Relaxed structures: FeMoSi2

Films of FeMoSi2 with (001) faces were cut to different thicknesses. Each has the bulk's composition, and bare surfaces. Indices refer to the conventional cell of the ordered crystal (P21). The in-plane lattice was held at the bulk's, and all atoms relaxed.

The (001) surface of FeMoSi2 (P21), 4.7 Å film, spin-polarized, relaxed in PBEsol:
8
Lattice="4.621 0 0 0 4.6501 0 0 0 16.4718" pbc="T T F"
Mo 2.99 2.943 6.598
Si 3.927 0.629 6.783
Si 0.711 2.686 7.518
Fe 1.614 0.443 7.663
Fe 3.924 4.113 8.809
Si 3.022 1.871 8.954
Si 1.616 3.928 9.689
Mo 0.68 1.614 9.874

The (001) surface of FeMoSi2 (P21), 14.0 Å film, spin-polarized, relaxed in PBEsol:
24
Lattice="4.621 0 0 0 4.6501 0 0 0 25.8291" pbc="T T F"
Mo 2.988 2.931 6.587
Si 3.967 0.594 6.878
Si 0.706 2.75 7.481
Fe 1.627 0.444 7.664
Si 2.966 1.862 8.84
Fe 4.025 4.066 8.928
Si 1.619 4.187 9.787
Mo 0.596 1.767 9.958
Mo 2.927 2.721 11.184
Si 3.93 0.3 11.426
Fe 1.672 0.406 12.257
Si 0.704 2.687 12.286
Si 3.015 1.683 13.543
Fe 3.983 3.964 13.572
Si 1.62 4.07 14.403
Mo 0.616 1.65 14.645
Mo 2.906 2.603 15.871
Si 3.929 0.183 16.042
Fe 1.714 0.305 16.901
Si 0.655 2.509 16.989
Fe 3.937 3.927 18.165
Si 3.017 1.621 18.348
Si 1.657 3.776 18.951
Mo 0.678 1.439 19.243
